LiInBr2I2 (P2/m)

This crystal was built from CuInBr2I2 (P2/m; itself made from PbI2 by substitution) by replacing Cu by Li.

Method
GPAW relaxed the cell in PBE+D3(BJ), with GPAW's PBE PAW data sets, plane waves to 550 eV, Gaussian smearing of 0.02 eV, D3(BJ) dispersion. A copy was also relaxed with the machine-learned potential MACE-MPA-0+D3(BJ).

Computing times, on virtual CPUs of a shared server
Method | k-points | One run
PBE+D3(BJ) (GPAW) | 4×6×4 | 1.7 min on 2 CPUs
MACE-MPA-0+D3(BJ) | n/a | under 1 s on 1 CPU
One run is the wall time to compute the 6-atom cell from scratch, at fixed geometry with those k-points, plus any analysis of its bands, orbitals and charges, which differs between methods.

Spin-orbit coupling is left out of the properties listed below, though the crystal holds I. The formation energy's elemental references include the Br2 molecule and the I2 molecule.

Structure
The crystal is monoclinic (P2/m). Its primitive cell in JSON:
{"lattice_angstrom": [[6.6278, 0.0, 0.4012], [0.0, 4.0863, 0.0], [0.4295, 0.0, 6.8441]], "species": ["Li", "Br", "Br", "In", "I", "I"], "fractional": [[0.0, 0.0, 0.0], [0.2153, 0.5, 0.8042], [0.7847, 0.5, 0.1958], [0.0, 0.5, 0.5], [0.7258, 0.0, 0.6964], [0.2742, 0.0, 0.3036]]}

Li has 4 Br at 2.75 and 2 I at 2.93 Å; In has 2 Br at 2.67 and 4 I at 2.95 Å.

Properties
Property | PBE+D3(BJ) | MACE-MPA-0+D3(BJ)
Band gap (eV) | 1.46 | n/a
Formation energy (eV/atom) | −1.183 | −1.218
Volume per atom (Å³) | 30.78 | 30.32
Bulk modulus (GPa) | n/a | 18
Harmonic-mean electron mass (m_e) | 0.531 | n/a

In PBE+D3(BJ) the gap is indirect; the valence edge is mainly Br p and I p; the conduction edge is mainly In s, Br p and I p.

Stability
At 0 K, MACE-MPA-0+D3(BJ) finds no imaginary vibration in a supercell of 48 atoms.